Relaxed structures: Pt5NiGe3

Hydrostatic pressure was applied to Pt5NiGe3. The atoms and the lattice relaxed at each pressure.

Pt5NiGe3 (Amm2), relaxed in PBEsol (VASP):
{"group": "Amm2", "cell": {"a": 3.5, "b": 11.533, "c": 6.541}, "sites": [["Ge", "2b", 0.5, 0, 0.0012], ["Ge", "4d", 0, 0.1588, 0.4925], ["Ni", "2a", 0, 0, 0.2623], ["Pt", "2b", 0.5, 0, 0.6038], ["Pt", "4d", 0, 0.1411, 0.8633], ["Pt", "4e", 0.5, 0.1809, 0.2105]]}

Pt5NiGe3 (Amm2), at 3 GPa, relaxed in r2SCAN (VASP):
{"group": "Amm2", "cell": {"a": 3.554, "b": 11.464, "c": 6.501}, "sites": [["Ge", "2b", 0.5, 0, 0.9991], ["Ge", "4d", 0, 0.1584, 0.492], ["Ni", "2a", 0, 0, 0.2568], ["Pt", "2b", 0.5, 0, 0.601], ["Pt", "4d", 0, 0.1404, 0.8641], ["Pt", "4e", 0.5, 0.1795, 0.2155]]}

Pt5NiGe3 (Amm2), at 3 GPa, relaxed in PBEsol (VASP):
{"group": "Amm2", "cell": {"a": 3.475, "b": 11.487, "c": 6.52}, "sites": [["Ge", "2b", 0.5, 0, 0.0025], ["Ge", "4d", 0, 0.1592, 0.4926], ["Ni", "2a", 0, 0, 0.2634], ["Pt", "2b", 0.5, 0, 0.6029], ["Pt", "4d", 0, 0.1404, 0.8635], ["Pt", "4e", 0.5, 0.182, 0.2095]]}

Pt5NiGe3 (Amm2), at 6 GPa, relaxed in r2SCAN (VASP):
{"group": "Amm2", "cell": {"a": 3.531, "b": 11.415, "c": 6.479}, "sites": [["Ge", "2b", 0.5, 0, 0.0006], ["Ge", "4d", 0, 0.1588, 0.4921], ["Ni", "2a", 0, 0, 0.2581], ["Pt", "2b", 0.5, 0, 0.5999], ["Pt", "4d", 0, 0.1396, 0.8644], ["Pt", "4e", 0.5, 0.1809, 0.2141]]}

Pt5NiGe3 (Amm2), at 6 GPa, relaxed in PBEsol (VASP):
{"group": "Amm2", "cell": {"a": 3.452, "b": 11.446, "c": 6.501}, "sites": [["Ge", "2b", 0.5, 0, 0.0037], ["Ge", "4d", 0, 0.1595, 0.4928], ["Ni", "2a", 0, 0, 0.2642], ["Pt", "2b", 0.5, 0, 0.6022], ["Pt", "4d", 0, 0.1399, 0.8636], ["Pt", "4e", 0.5, 0.1829, 0.2086]]}

Pt5NiGe3 (Amm2), at 9 GPa, relaxed in r2SCAN (VASP):
{"group": "Amm2", "cell": {"a": 3.508, "b": 11.374, "c": 6.459}, "sites": [["Ge", "2b", 0.5, 0, 0.0019], ["Ge", "4d", 0, 0.1592, 0.4923], ["Ni", "2a", 0, 0, 0.2592], ["Pt", "2b", 0.5, 0, 0.5991], ["Pt", "4d", 0, 0.139, 0.8646], ["Pt", "4e", 0.5, 0.182, 0.213]]}

Pt5NiGe3 (Amm2), at 9 GPa, relaxed in PBEsol (VASP):
{"group": "Amm2", "cell": {"a": 3.429, "b": 11.409, "c": 6.485}, "sites": [["Ge", "2b", 0.5, 0, 0.0048], ["Ge", "4d", 0, 0.1598, 0.4928], ["Ni", "2a", 0, 0, 0.265], ["Pt", "2b", 0.5, 0, 0.6017], ["Pt", "4d", 0, 0.1394, 0.8637], ["Pt", "4e", 0.5, 0.1837, 0.2078]]}

Pt5NiGe3 (Amm2), at 12 GPa, relaxed in r2SCAN (VASP):
{"group": "Amm2", "cell": {"a": 3.486, "b": 11.338, "c": 6.441}, "sites": [["Ge", "2b", 0.5, 0, 0.0031], ["Ge", "4d", 0, 0.1594, 0.4924], ["Ni", "2a", 0, 0, 0.2601], ["Pt", "2b", 0.5, 0, 0.5986], ["Pt", "4d", 0, 0.1385, 0.8648], ["Pt", "4e", 0.5, 0.1829, 0.212]]}

Pt5NiGe3 (Amm2), at 12 GPa, relaxed in PBEsol (VASP):
{"group": "Amm2", "cell": {"a": 3.408, "b": 11.376, "c": 6.469}, "sites": [["Ge", "2b", 0.5, 0, 0.0057], ["Ge", "4d", 0, 0.16, 0.4929], ["Ni", "2a", 0, 0, 0.2657], ["Pt", "2b", 0.5, 0, 0.6013], ["Pt", "4d", 0, 0.1391, 0.8637], ["Pt", "4e", 0.5, 0.1843, 0.207]]}
